Relaxed structures: Nb8AsP7

Biaxial strain was applied to Nb8AsP7 in the (001) plane. Positive strain is tensile. Indices refer to the conventional cell of the ordered crystal (C2). On the tetragonal axes of the simpler crystal in which P and As aren't told apart, (001) is of the type {110}. The atoms and the rest of the lattice relaxed, so that the only stress is the imposed one.

Nb8AsP7 (C2), -0.75% biaxial strain in the (001) plane, relaxed in PBE (VASP):
{"group": "C2", "cell": {"a": 4.718, "b": 11.371, "c": 9.536, "beta": 90.22}, "sites": [["As", "2a", 0, 0.4165, 0], ["Nb", "2a", 0, 0.0023, 0], ["Nb", "2b", 0, 0.9999, 0.5], ["Nb", "4c", 0.0019, 0.5008, 0.7458], ["Nb", "4c", 0.2433, 0.7471, 0.1278], ["Nb", "4c", 0.2494, 0.2502, 0.3747], ["P", "2b", 0, 0.4172, 0.5], ["P", "4c", 0.0017, 0.9181, 0.7501], ["P", "4c", 0.2467, 0.1674, 0.1257], ["P", "4c", 0.2488, 0.668, 0.3766]]}

Nb8AsP7 (C2), +0.75% biaxial strain in the (001) plane, relaxed in PBE (VASP):
{"group": "C2", "cell": {"a": 4.79, "b": 11.543, "c": 9.476, "beta": 90.22}, "sites": [["As", "2a", 0, 0.4163, 0], ["Nb", "2a", 0, 0.0024, 0], ["Nb", "2b", 0, 0.0001, 0.5], ["Nb", "4c", 0.0015, 0.5012, 0.7457], ["Nb", "4c", 0.2435, 0.7473, 0.1275], ["Nb", "4c", 0.2493, 0.2505, 0.3747], ["P", "2b", 0, 0.417, 0.5], ["P", "4c", 0.0014, 0.9179, 0.7501], ["P", "4c", 0.247, 0.167, 0.1256], ["P", "4c", 0.2488, 0.6677, 0.3767]]}

Nb8AsP7 (C2), +1.5% biaxial strain in the (001) plane, relaxed in PBE (VASP):
{"group": "C2", "cell": {"a": 4.825, "b": 11.628, "c": 9.446, "beta": 90.19}, "sites": [["As", "2a", 0, 0.4162, 0], ["Nb", "2a", 0, 0.0024, 0], ["Nb", "2b", 0, 0.0001, 0.5], ["Nb", "4c", 0.0013, 0.5014, 0.7456], ["Nb", "4c", 0.2435, 0.7474, 0.1274], ["Nb", "4c", 0.2492, 0.2507, 0.3747], ["P", "2b", 0, 0.4168, 0.5], ["P", "4c", 0.0013, 0.9177, 0.7501], ["P", "4c", 0.2471, 0.1669, 0.1256], ["P", "4c", 0.2489, 0.6676, 0.3767]]}

Nb8AsP7 (C2), +1.5% biaxial strain in the (001) plane, other dimensions held, relaxed in PBE (VASP):
{"group": "C2", "cell": {"a": 4.825, "b": 11.628, "c": 9.506, "beta": 90.25}, "sites": [["As", "2a", 0, 0.4162, 0], ["Nb", "2a", 0, 0.0024, 0], ["Nb", "2b", 0, 0.0001, 0.5], ["Nb", "4c", 0.0014, 0.5013, 0.7456], ["Nb", "4c", 0.2435, 0.7473, 0.1275], ["Nb", "4c", 0.2492, 0.2507, 0.3747], ["P", "2b", 0, 0.4169, 0.5], ["P", "4c", 0.0013, 0.9178, 0.7501], ["P", "4c", 0.2471, 0.1669, 0.1256], ["P", "4c", 0.2488, 0.6677, 0.3767]]}
